Crystal record: Ba5Mn3O10 (I4/mmm)

The starting structure is that of Sr5Ni2BiO10 (I4/mmm), with Ni replaced by Mn, Bi replaced by Mn, and Sr replaced by Ba.

VASP relaxed the atoms and the lattice in PBE+U, with PBE PAW potentials (O, Mn_pv, Ba_sv_GW), a 520 eV cutoff, Gaussian smearing of 0.05 eV, U = 3.9 eV on Mn d and 4×4×4 k-points along the computed cell's own vectors. r2SCAN was run once at that geometry, with no U, from the same starting spins. The spins are collinear and spin–orbit coupling is left out, so no moment has an orbital part. An atom's moment is the part within a sphere round it, so the atoms' moments needn't add up to the cell's. In a test, such moments on V to Ni lay typically 0.2 to 0.4 μB from measured ordered moments. In a test, a search of spin orders like the one below ended with antiparallel spins for three in four known antiferromagnets, and with parallel ones for seven in eight ferromagnets.

Computing times, on virtual CPUs of a shared server
Method | k-points | Work | Runs | Total CPU time
PBE+U (VASP) | 4×4×4 | 1 cell of 18 atoms, relaxed | 6 | 2.9 h
r2SCAN (VASP) | 4×4×4 | 1 cell of 18 atoms, fixed geometry | 1 | 58 min
A total includes any relaxation, mostly from another method's geometry, and further runs for band edges, spin states, other properties or references, whose cells and meshes can differ.

A machine-learned potential finds that the relaxed structure, once disturbed, distorts and gains about 92 meV per atom or more. In a metal, r2SCAN tends to overstate moments. The PBE+U formation energy is against the pure elements, each relaxed by the same method but with no U on Mn. It includes the fitted corrections of Wang et al. (2021) that the Materials Project uses: −0.687 eV for each O and −1.668 eV for each Mn. In a test on known compounds, such values lay typically 0.05 eV per atom from measured enthalpies, and over 0.18 in one case of ten. It doesn't show whether the crystal is stable against other compounds.

The crystal is tetragonal, I4/mmm (No. 139), with a = 5.527 Å, c = 18.968 Å. These and the sites are of the conventional cell, and the computed one has 18 atoms.

Element | Site | Position | Spin moment in PBE+U (μB) | Spin moment in r2SCAN (μB)
O | 8f | 1/4, 1/4, 1/4 | −0.08 | 0.00
O | 4e | 0, 0, 0.1388 | −0.09 | −0.02
O | 4e | 0, 0, 0.3998 | −0.03 | 0.03
O | 4c | 0, 1/2, 0 | −0.12 | −0.08
Mn | 4e | 0, 0, 0.2402 | 3.63 | 3.34
Mn | 2b | 0, 0, 1/2 | 4.14 | 3.96
Ba | 2a | 0, 0, 0 | −0.01 | 0.00
Ba | 8g | 0, 1/2, 0.1413 | 0.00 | 0.00

Property | Method and value
Net spin moment of the 18-atom cell | PBE+U gives 11.00 μB, r2SCAN gives 10.99 μB
Formation energy | PBE+U gives −2.505 eV/atom
Volume | PBE+U gives 16.09 Å³ per atom

In PBE+U the state given has parallel spins, and no gap or one of under 0.1 eV. Its spins started with sizes of 5 μB on Mn. The crystal was first relaxed from a start with parallel spins, and two other patterns of signs were then tried at that geometry. The first state is the one given. The nearest other had antiparallel spins that don't cancel, with a net moment of 2.96 μB for this cell, and lay 7 meV per atom of Mn above it. So small a difference leaves the true order open. The relaxation kept the symmetry of the atoms and their starting spins. Any distortions of under 0.02 Å were then averaged out.